Relaxed structures: FeRhPdMn

Hydrostatic pressure was applied to FeRhPdMn. The atoms and the lattice relaxed at each pressure.

FeRhPdMn (I-4m2), spin-polarized, relaxed in r2SCAN (VASP) (doubtful: it relaxed to a cell whose proportions differ from the given one's by over 8%):
{"group": "I-4m2", "cell": {"a": 4.1, "c": 6.659}, "sites": [["Fe", "2a", 0, 0, 0], ["Mn", "2b", 0, 0, 0.5], ["Pd", "2d", 0, 0.5, 0.75], ["Rh", "2c", 0, 0.5, 0.25]]}

FeRhPdMn (I-4m2), at 3 GPa, spin-polarized, relaxed in PBEsol (Quantum ESPRESSO):
{"group": "I-4m2", "cell": {"a": 3.838, "c": 7.046}, "sites": [["Fe", "2a", 0, 0, 0], ["Mn", "2b", 0, 0, 0.5], ["Pd", "2d", 0, 0.5, 0.75], ["Rh", "2c", 0, 0.5, 0.25]]}

FeRhPdMn (I-4m2), at 3 GPa, spin-polarized, relaxed in r2SCAN (VASP) (doubtful: it relaxed to a cell whose proportions differ from the given one's by over 8%):
{"group": "I-4m2", "cell": {"a": 4.069, "c": 6.648}, "sites": [["Fe", "2a", 0, 0, 0], ["Mn", "2b", 0, 0, 0.5], ["Pd", "2d", 0, 0.5, 0.75], ["Rh", "2c", 0, 0.5, 0.25]]}

FeRhPdMn (I-4m2), at 6 GPa, spin-polarized, relaxed in PBEsol (Quantum ESPRESSO):
{"group": "I-4m2", "cell": {"a": 3.814, "c": 7.032}, "sites": [["Fe", "2a", 0, 0, 0], ["Mn", "2b", 0, 0, 0.5], ["Pd", "2d", 0, 0.5, 0.75], ["Rh", "2c", 0, 0.5, 0.25]]}

FeRhPdMn (I-4m2), at 6 GPa, spin-polarized, relaxed in r2SCAN (VASP) (doubtful: it relaxed to a cell whose proportions differ from the given one's by over 8%):
{"group": "I-4m2", "cell": {"a": 4.04, "c": 6.638}, "sites": [["Fe", "2a", 0, 0, 0], ["Mn", "2b", 0, 0, 0.5], ["Pd", "2d", 0, 0.5, 0.75], ["Rh", "2c", 0, 0.5, 0.25]]}

FeRhPdMn (I-4m2), at 9 GPa, spin-polarized, relaxed in PBEsol (Quantum ESPRESSO):
{"group": "I-4m2", "cell": {"a": 3.791, "c": 7.017}, "sites": [["Fe", "2a", 0, 0, 0], ["Mn", "2b", 0, 0, 0.5], ["Pd", "2d", 0, 0.5, 0.75], ["Rh", "2c", 0, 0.5, 0.25]]}

FeRhPdMn (I-4m2), at 9 GPa, spin-polarized, relaxed in r2SCAN (VASP) (doubtful: it relaxed to a cell whose proportions differ from the given one's by over 8%):
{"group": "I-4m2", "cell": {"a": 4.013, "c": 6.632}, "sites": [["Fe", "2a", 0, 0, 0], ["Mn", "2b", 0, 0, 0.5], ["Pd", "2d", 0, 0.5, 0.75], ["Rh", "2c", 0, 0.5, 0.25]]}
